NbMo3S6Se2 (P3m1)

This crystal was derived from W2S3Se (P3m1; itself made from WS2 by substitution) by replacing 25% of the W by Nb in an ordered pattern, then replacing W by Mo.

The geometry is from PBE+D3(BJ) (VASP, 450 eV cutoff) under symmetry constraints.

Computing times, on virtual CPUs of a shared Intel Xeon (Granite Rapids) server
Method | k-points | One run
PBE+D3(BJ) (VASP) | 11×11×1 | not given
r2SCAN+D3(BJ)-ATM (our DFT code) | 11×11×1 | 92 s on 1 CPU
One run is the wall time to compute the 12-atom cell from scratch, at fixed geometry with those k-points, plus any analysis of its bands, orbitals and charges, which differs between methods.

The density of states is a broadened average over interpolated bands, and can be 20% or more from the value at the Fermi level itself. The formation energy's elemental references include the S8 molecule.

data_NbMo3S6Se2
_symmetry_space_group_name_H-M 'P3m1'
_symmetry_Int_Tables_number 156
_cell_length_a 3.218
_cell_length_b 3.218
_cell_length_c 24.254
_cell_angle_alpha 90
_cell_angle_beta 90
_cell_angle_gamma 120
loop_
_atom_site_label
_atom_site_fract_x
_atom_site_fract_y
_atom_site_fract_z
S1 0.3333 0.6667 0.1917
S2 0.3333 0.6667 0.6915
S3 0.6667 0.3333 0.4401
S4 0.6667 0.3333 0.9367
S5 0.6667 0.3333 0.3087
S6 0.6667 0.3333 0.8095
Se1 0.3333 0.6667 0.0584
Se2 0.3333 0.6667 0.5582
Nb1 0.3333 0.6667 0.3743
Mo1 0.3333 0.6667 0.8731
Mo2 0.6667 0.3333 0.1289
Mo3 0.6667 0.3333 0.6288

Formation energy (eV/atom): PBE+D3(BJ) gives −0.956
Volume per atom (Å³): PBE+D3(BJ) gives 18.13
Density of states within 0.4 eV of E_F (states/eV per atom): PBE+D3(BJ) gives 0.20

It has no band gap in PBE+D3(BJ), and the states at the Fermi level are mainly Nb d and S p.